Relaxed structures: WMoSe4

In WMoSe4, a fraction x of the Mo atoms was replaced by Ti. Every composition used one cell of 12 atoms with 2 of these sites, and the atoms and the lattice relaxed.

WMoSe4 (Pmma), relaxed in r2SCAN+D3(BJ) (VASP):
{"group": "Pmma", "cell": {"a": 13.037, "b": 3.302, "c": 5.719}, "sites": [["Mo", "2f", 0.25, 0.5, 0.8321], ["Se", "4i", 0.1225, 0, 0.6664], ["Se", "4j", 0.1227, 0.5, 0.1666], ["W", "2e", 0.25, 0, 0.3344]]}

WMoSe4 (Pmma), relaxed in rev-vdW-DF2 (CP2K):
{"group": "Pmma", "cell": {"a": 13.213, "b": 3.324, "c": 5.756}, "sites": [["Mo", "2f", 0.25, 0.5, 0.8322], ["Se", "4i", 0.1221, 0, 0.6656], ["Se", "4j", 0.1226, 0.5, 0.1674], ["W", "2e", 0.25, 0, 0.3342]]}

W2TiMoSe8 (Pmm2), relaxed in PBE+D3(BJ) (GPAW):
{"group": "Pmm2", "cell": {"a": 3.303, "b": 12.6, "c": 5.765}, "sites": [["Mo", "1c", 0.5, 0, 0.1678], ["Se", "2g", 0, 0.1322, 0.3337], ["Se", "2g", 0, 0.3651, 0.6681], ["Se", "2h", 0.5, 0.1318, 0.8342], ["Se", "2h", 0.5, 0.3708, 0.167], ["Ti", "1d", 0.5, 0.5, 0.8179], ["W", "1a", 0, 0, 0.6656], ["W", "1b", 0, 0.5, 0.3426]]}

W2TiMoSe8 (Pmm2), relaxed in rev-vdW-DF2 (CP2K):
{"group": "Pmm2", "cell": {"a": 3.348, "b": 13.063, "c": 5.843}, "sites": [["Mo", "1c", 0.5, 0, 0.168], ["Se", "2g", 0, 0.1283, 0.335], ["Se", "2g", 0, 0.3696, 0.6676], ["Se", "2h", 0.5, 0.1277, 0.833], ["Se", "2h", 0.5, 0.3751, 0.1676], ["Ti", "1d", 0.5, 0.5, 0.8168], ["W", "1a", 0, 0, 0.6656], ["W", "1b", 0, 0.5, 0.3432]]}

WTiSe4 (Pmma), relaxed in PBE+D3(BJ) (GPAW):
{"group": "Pmma", "cell": {"a": 12.499, "b": 3.329, "c": 5.855}, "sites": [["Se", "4i", 0.1152, 0, 0.6664], ["Se", "4j", 0.1205, 0.5, 0.1669], ["Ti", "2f", 0.25, 0.5, 0.8184], ["W", "2e", 0.25, 0, 0.3419]]}

WTiSe4 (Pmma), relaxed in rev-vdW-DF2 (CP2K):
{"group": "Pmma", "cell": {"a": 13.007, "b": 3.371, "c": 5.93}, "sites": [["Se", "4i", 0.12, 0, 0.6664], ["Se", "4j", 0.1251, 0.5, 0.1682], ["Ti", "2f", 0.25, 0.5, 0.818], ["W", "2e", 0.25, 0, 0.3429]]}
